Relaxed structures: LaIr2As2

Films of LaIr2As2 with (110) faces were cut to different thicknesses. Each has the bulk's composition, and bare surfaces. Indices refer to the conventional cell of the ordered crystal (Cmme). On the tetragonal axes of the simpler crystal in which La and Ir aren't told apart, (110) is of the type {100}. The in-plane lattice was held at the bulk's, and all atoms relaxed.

The (110) surface of LaIr2As2 (P4/nmm), 4.3 Å film, relaxed in PBE (GPAW):
10
Lattice="10.1341 0 0 0 4.3288 0 0 0 15.1662" pbc="T T F"
As 9.681 3.962 6.306
As 6.451 2.114 6.353
La 2.768 2.394 6.524
Ir 5.361 4.321 6.781
Ir 8.895 1.756 7.237
Ir 1.239 0.421 7.929
Ir 4.774 2.185 8.385
La 7.366 4.112 8.642
As 3.683 0.064 8.813
As 0.453 2.544 8.861

The (110) surface of LaIr2As2 (P4/nmm), 6.5 Å film, relaxed in PBE (GPAW):
15
Lattice="10.1341 0 0 0 4.3288 0 0 0 17.3325" pbc="T T F"
As 0.042 0.008 6.274
As 6.27 2.172 6.378
La 2.516 2.172 6.583
Ir 8.947 2.172 6.591
Ir 5.174 0.008 6.78
Ir 1.195 0.008 8.666
As 3.667 0.008 8.666
La 7.683 0.008 8.666
As 0.06 2.172 8.666
Ir 4.999 2.172 8.666
Ir 5.174 0.008 10.552
La 2.516 2.172 10.75
Ir 8.947 2.172 10.741
As 6.27 2.172 10.955
As 0.042 0.008 11.059

The (110) surface of LaIr2As2 (P4/nmm), 8.7 Å film, relaxed in PBE (GPAW):
20
Lattice="10.1341 0 0 0 4.3288 0 0 0 19.4987" pbc="T T F"
As 0.001 0.009 6.223
As 6.183 2.174 6.4
Ir 8.9 2.174 6.511
La 2.529 2.174 6.662
Ir 5.118 0.009 6.865
La 7.691 0.009 8.538
Ir 1.142 0.009 8.586
As 10.115 2.174 8.62
Ir 5.039 2.174 8.718
As 3.628 0.009 8.802
As 6.506 2.174 10.697
Ir 5.095 0.009 10.781
As 0.02 0.009 10.879
Ir 8.992 2.174 10.912
La 2.443 2.174 10.961
Ir 5.016 2.174 12.633
La 7.605 0.009 12.837
Ir 1.234 0.009 12.988
As 3.951 0.009 13.098
As -0.001 2.174 13.275
